Relaxed structures: Ru2GeSi

Films of Ru2GeSi with (100) faces were cut to different thicknesses. Each has the bulk's composition, and bare surfaces. The in-plane lattice was held at the bulk's, and all atoms relaxed.

The (100) surface of Ru2GeSi (P21), 19.2 Å film, relaxed in PBE:
32
Lattice="4.825 0 0 0 4.8164 0 0 0 30.9674" pbc="T T F"
Ge 2.008 3.241 6.612
Ru 4.43 4.043 6.805
Si 4.403 1.605 7.468
Ru 1.876 0.723 7.668
Ru 3.017 3.037 8.96
Si 0.497 4.008 9.022
Ge 2.907 0.761 9.897
Ru 0.626 1.802 10.063
Ru 4.364 4.219 11.313
Ge 2.076 3.188 11.464
Si 4.539 1.623 12.302
Ru 1.925 0.627 12.487
Ru 3.168 3.032 13.691
Si 0.543 4.033 13.852
Ge 3.006 0.782 14.703
Ru 0.728 1.809 14.859
Ru 4.448 4.217 16.108
Ge 2.171 3.19 16.265
Si 4.633 1.624 17.116
Ru 2.009 0.624 17.277
Ru 3.252 3.036 18.481
Si 0.638 4.031 18.665
Ge 3.101 0.78 19.503
Ru 0.812 1.81 19.654
Ru 4.551 4.21 20.904
Ge 2.27 3.169 21.07
Si 4.68 1.6 21.945
Ru 2.16 0.628 22.008
Ru 3.301 3.131 23.299
Si 0.774 4.013 23.499
Ru 0.746 1.634 24.163
Ge 3.169 0.833 24.355
